Relaxed structures: Y2ScAlN4

In Y2ScAlN4, one Y atom in 8 was replaced by Ti or Sr. All runs used one cell of 32 atoms, in which the atoms and the lattice relaxed.

Ti substituting for Y in Y2ScAlN4 (C2/m), 1 in 8, relaxed in r2SCAN:
32
Lattice="-5.3338 -4.8502 -0.0234 -4.3892 1.618 -5.5868 6.2882 -1.6264 -5.548" pbc="T T T"
N 0.544 -1.604 -10.402
Y -1.027 -3.252 -9.71
N -2.609 -4.81 -8.951
N -2.62 -1.657 -9.033
Al 1.537 -1.417 -8.341
Al -3.794 -3.291 -8.134
N 0.174 0.008 -7.705
N -0.016 -3.41 -7.618
Y -6.81 -3.239 -7.01
Y -1.434 -1.644 -6.961
Ti -1.395 -4.86 -6.921
N -2.94 -3.311 -6.354
N 2.369 -1.545 -6.387
N -3.022 -0.006 -6.327
Sc 0.926 -3.285 -5.631
Sc -4.395 -1.582 -5.55
Sc 0.972 -0.013 -5.542
N -0.567 -4.857 -5.142
N -5.749 -3.23 -4.845
N -0.402 -1.646 -4.799
Y -1.985 -3.258 -4.187
Y 3.382 -1.623 -4.193
Y -1.969 0.028 -4.143
N -3.589 -4.902 -3.468
N -3.589 -1.603 -3.456
Al 0.55 -1.816 -2.886
Al -4.929 -3.212 -2.777
N -0.769 -3.26 -2.14
N -0.99 0.202 -2.052
Y -2.422 -1.586 -1.433
N -3.978 -3.226 -0.768
Sc -5.359 -4.828 -0.099

Ti substituting for Y in Y2ScAlN4 (C2/m), 1 in 8, relaxed in PBEsol:
32
Lattice="-5.2957 -4.8198 -0.0241 -4.3592 1.6084 -5.5555 6.2383 -1.6115 -5.51" pbc="T T T"
N 0.54 -1.593 -10.325
Y -1.028 -3.23 -9.649
N -2.61 -1.64 -8.982
N -2.589 -4.786 -8.902
Al 1.5 -1.452 -8.321
Al -3.781 -3.259 -8.119
N 0.159 0.008 -7.656
N -0.014 -3.376 -7.571
Y -6.755 -3.215 -6.964
Ti -1.413 -4.828 -6.873
Y -1.424 -1.63 -6.922
N -2.913 -3.298 -6.316
N 2.365 -1.523 -6.336
N -3.01 -0.002 -6.297
Sc 0.916 -3.254 -5.587
Sc -4.362 -1.581 -5.526
Sc 0.961 -0.01 -5.523
N -0.559 -4.823 -5.092
N -5.706 -3.21 -4.829
N -0.406 -1.626 -4.786
Y -1.973 -3.229 -4.159
Y 3.342 -1.608 -4.159
Y -1.959 0.028 -4.121
N -3.57 -4.856 -3.444
N -3.563 -1.59 -3.437
Al -4.883 -3.203 -2.76
Al 0.537 -1.752 -2.831
N -0.776 -3.234 -2.116
N -0.97 0.178 -2.042
Y -2.395 -1.577 -1.415
N -3.949 -3.204 -0.754
Sc -5.318 -4.795 -0.087

Sr substituting for Y in Y2ScAlN4 (C2/m), 1 in 8, relaxed in r2SCAN:
32
Lattice="-5.384 -4.8352 -0.1001 -4.509 1.6119 -5.8427 6.3013 -1.6578 -5.6882" pbc="T T T"
N 0.401 -1.662 -10.805
Y -1.128 -3.303 -10.148
N -2.796 -4.918 -9.56
N -2.766 -1.734 -9.371
Al -4.083 -3.336 -9.021
Al 1.275 -1.695 -8.921
N 0.152 -3.203 -8.087
N 0.102 -0.015 -8.032
Y -6.89 -3.221 -7.377
Sr -1.587 -4.863 -7.306
Y -1.566 -1.675 -7.281
N -3.119 -0.014 -6.615
N -3.119 -3.183 -6.357
N 2.284 -1.707 -6.238
Sc -4.473 -4.857 -5.861
Sc -4.494 -1.658 -5.866
Sc 0.887 -3.217 -5.765
N -5.942 -3.24 -5.279
N -0.549 -1.629 -5.209
N -0.435 -4.869 -4.943
Y -1.991 -0.016 -4.367
Y -2.03 -3.214 -4.333
Y 3.301 -1.648 -4.238
N -3.642 -4.844 -3.587
N -3.636 -1.578 -3.611
Al -4.871 -3.223 -2.771
Al 0.476 -1.594 -2.613
N -0.855 -3.143 -2.197
N -0.761 -0.047 -2.23
Y -2.487 -1.553 -1.477
N -4.022 -3.217 -0.864
Sc -5.384 -4.832 -0.102

Sr substituting for Y in Y2ScAlN4 (C2/m), 1 in 8, relaxed in PBEsol:
32
Lattice="-5.363 -4.8413 -0.0601 -4.4504 1.614 -5.7206 6.2827 -1.6212 -5.6076" pbc="T T T"
N 0.436 -1.622 -10.616
Y -1.107 -3.253 -9.937
N -2.745 -4.878 -9.333
N -2.712 -1.641 -9.187
Al -4.045 -3.243 -8.709
Al 1.314 -1.636 -8.672
N 0.171 -3.166 -7.907
N 0.107 -0.003 -7.847
Y -6.853 -3.223 -7.185
Sr -1.523 -4.847 -7.148
Y -1.528 -1.643 -7.129
N -3.063 -0.007 -6.455
N -3.102 -3.17 -6.298
N 2.283 -1.679 -6.197
Sc 0.907 -3.205 -5.67
Sc -4.449 -1.636 -5.72
Sc 0.929 -0.007 -5.669
N -5.866 -3.231 -5.068
N -0.503 -1.619 -5.052
N -0.414 -4.84 -4.828
Y -2.007 -3.212 -4.256
Y -1.983 -0.008 -4.271
Y 3.319 -1.614 -4.186
N -3.6 -4.825 -3.53
N -3.6 -1.591 -3.549
Al -4.857 -3.23 -2.807
Al 0.483 -1.621 -2.67
N -0.841 -3.199 -2.151
N -0.746 -0.077 -2.198
Y -2.457 -1.581 -1.444
N -3.993 -3.227 -0.801
Sc -5.363 -4.84 -0.061
